Computed properties of ZrTi3B2 (P-1)

This crystal was modelled from Zr2B (C2/m) by replacing 75% of the Zr by Ti in an ordered pattern, then rearranging the Ti and Zr atoms into a pattern of space group P-1.

How was it computed?
Our DFT code relaxed the cell in r2SCAN, with our DFT code's soft PAW datasets, plane waves to 500 eV, Gaussian smearing of 0.1 eV. That geometry also served for the hybrid HSE06 (our DFT code). A copy was also relaxed with PBEsol (our DFT code) and the machine-learned potential PET-OMat-S.

Computing times, on virtual CPUs of a shared AMD EPYC server
Method | k-points | One run
r2SCAN (our DFT code) | 7×7×6 | 3.2 min on 1 CPU
r2SCAN (VASP) | 7×7×6 | not given
PBEsol (our DFT code) | 7×7×6 | 2 min on 1 CPU
HSE06 (our DFT code) | 7×7×6 | 4.3 min on 8 CPUs
HISS (our DFT code) | 7×7×6 | 4.3 min on 8 CPUs
PET-OMat-S | n/a | under 1 s on 1 CPU
One run is the wall time to compute the 12-atom cell from scratch, at fixed geometry with those k-points, plus any analysis of its bands, orbitals and charges, which differs between methods.

HSE06 tends to make a metal's bands too wide and its moments too large, so a GGA is often nearer to measurement. The density of states is a broadened average over interpolated bands, and can be 20% or more from the value at the Fermi level itself.

Where are the atoms?
The crystal is triclinic (P-1). Its primitive cell in POSCAR format:
ZrTi3B2
1.0
-0.8379 3.077 4.5138
0.84 3.0774 -4.5137
-6.0318 -1.5406 -0.0293
B Ti Zr
4 6 2
Direct
0.1673 0.5687 0.4641
0.6626 0.0649 0.4636
0.3238 0.9355 0.5266
0.8285 0.4394 0.5271
0.1102 0.8041 0.8271
0.3809 0.7002 0.1635
0.9025 0.7499 0.3195
0.4101 0.2576 0.321
0.5886 0.7543 0.6711
0.081 0.2466 0.6697
0.5974 0.3277 0.85
0.8937 0.1765 0.1407

What does the calculation predict?
Property | r2SCAN | HSE06 | PBEsol | PET-OMat-S
Formation energy (eV/atom) | −0.538 | n/a | −0.531 | −0.500
Volume per atom (Å³) | 13.97 | n/a | 13.62 | 14.03
Bulk modulus (GPa) | n/a | n/a | n/a | 135
Density of states within 0.4 eV of E_F (states/eV per atom) | 0.69 | 0.44 | 0.77 | n/a

It has no band gap in r2SCAN, and the states at the Fermi level are mainly Ti d. It has none in HSE06 or HISS either.

What is known of its stability?
At 0 K, PBEsol finds no imaginary vibration at the zone centre.